Relaxed structures: ZrAlC2

Films of ZrAlC2 with (110) faces were cut to different thicknesses. Each has the bulk's composition, and bare surfaces. Indices refer to the conventional cell of the ordered crystal (P4/mmm). On the cubic axes of the simpler crystal in which Al and Zr aren't told apart, (110) is of the type {100}. The in-plane lattice was held at the bulk's, and all atoms relaxed.

The (110) surface of ZrAlC2 (P4/mmm), 4.6 Å film, relaxed in PBEsol (VASP):
8
Lattice="4.426 0 0 0 4.5603 0 0 0 15.279" pbc="T T F"
Zr 0 2.28 6.435
C 2.213 2.28 6.461
C 0 0 6.628
Al 2.213 0 6.725
Al 2.213 2.28 8.554
C 0 2.28 8.651
Zr 0 0 8.844
C 2.213 0 8.818

The (110) surface of ZrAlC2 (P4/mmm), 4.6 Å film, relaxed in LDA (CP2K):
8
Lattice="4.3663 0 0 0 4.5251 0 0 0 15.279" pbc="T T F"
Zr 0 2.263 6.442
C 2.183 2.263 6.486
C 0 0 6.644
Al 2.183 0 6.728
C 0 2.263 8.635
Al 2.183 2.263 8.551
Zr 0 0 8.837
C 2.183 0 8.793

The (110) surface of ZrAlC2 (P4/mmm), 6.8 Å film, relaxed in PBEsol (VASP):
12
Lattice="4.426 0 0 0 4.5603 0 0 0 17.558" pbc="T T F"
C 0 0 6.529
Zr 0 2.28 6.474
C 2.213 2.28 6.599
Al 2.213 0 6.735
Zr 0 0 8.779
C 2.213 0 8.779
C 0 2.28 8.779
Al 2.213 2.28 8.779
Al 2.213 0 10.823
C 0 0 11.029
C 2.213 2.28 10.959
Zr 0 2.28 11.084

The (110) surface of ZrAlC2 (P4/mmm), 6.8 Å film, relaxed in LDA (CP2K):
12
Lattice="4.3663 0 0 0 4.5251 0 0 0 17.558" pbc="T T F"
Zr 0 2.263 6.492
C 0 0 6.557
C 2.183 2.263 6.629
Al 2.183 0 6.751
Zr 0 0 8.779
C 2.183 0 8.779
C 0 2.263 8.779
Al 2.183 2.263 8.779
Al 2.183 0 10.807
C 2.183 2.263 10.929
C 0 0 11.001
Zr 0 2.263 11.066

The (110) surface of ZrAlC2 (P4/mmm), 9.1 Å film, relaxed in PBEsol (VASP):
16
Lattice="4.426 0 0 0 4.5603 0 0 0 19.837" pbc="T T F"
C 0 0 6.545
Zr 0 2.28 6.46
C 2.213 2.28 6.649
Al 2.213 0 6.78
C 0 2.28 8.715
Zr 0 0 8.796
Al 2.213 2.28 8.828
C 2.213 0 8.862
Al 2.213 0 11.009
Zr 0 2.28 11.041
C 2.213 2.28 10.975
C 0 0 11.122
Al 2.213 2.28 13.057
C 2.213 0 13.188
C 0 2.28 13.292
Zr 0 0 13.377

The (110) surface of ZrAlC2 (P4/mmm), 9.1 Å film, relaxed in LDA (CP2K):
16
Lattice="4.3663 0 0 0 4.5251 0 0 0 19.837" pbc="T T F"
Zr 0 2.263 6.487
C 0 0 6.583
C 2.183 2.263 6.69
Al 2.183 0 6.804
C 0 2.263 8.726
Zr 0 0 8.807
Al 2.183 2.263 8.84
C 2.183 0 8.87
Al 2.183 0 10.997
Zr 0 2.263 11.03
C 2.183 2.263 10.967
C 0 0 11.111
Al 2.183 2.263 13.033
C 2.183 0 13.147
C 0 2.263 13.254
Zr 0 0 13.35

The (110) surface of ZrAlC2 (P4/mmm), 11.4 Å film, relaxed in PBEsol (VASP):
20
Lattice="4.426 0 0 0 4.5603 0 0 0 22.116" pbc="T T F"
Zr 0 2.28 6.47
C 0 0 6.564
C 2.213 2.28 6.64
Al 2.213 0 6.793
C 0 2.28 8.735
Zr 0 0 8.79
Al 2.213 2.28 8.845
C 2.213 0 8.887
C 0 0 11.058
Al 2.213 0 11.058
Zr 0 2.28 11.058
C 2.213 2.28 11.058
C 2.213 0 13.229
Zr 0 0 13.326
Al 2.213 2.28 13.271
C 0 2.28 13.381
Al 2.213 0 15.323
C 2.213 2.28 15.477
C 0 0 15.552
Zr 0 2.28 15.646

The (110) surface of ZrAlC2 (P4/mmm), 11.4 Å film, relaxed in LDA (CP2K):
20
Lattice="4.3663 0 0 0 4.5251 0 0 0 22.116" pbc="T T F"
Zr 0 2.263 6.505
C 0 0 6.612
C 2.183 2.263 6.684
Al 2.183 0 6.825
Zr 0 0 8.81
C 0 2.263 8.755
C 2.183 0 8.902
Al 2.183 2.263 8.866
C 0 0 11.058
Al 2.183 0 11.058
Zr 0 2.263 11.058
C 2.183 2.263 11.058
C 2.183 0 13.214
Zr 0 0 13.306
Al 2.183 2.263 13.25
C 0 2.263 13.361
Al 2.183 0 15.291
C 2.183 2.263 15.432
C 0 0 15.504
Zr 0 2.263 15.612
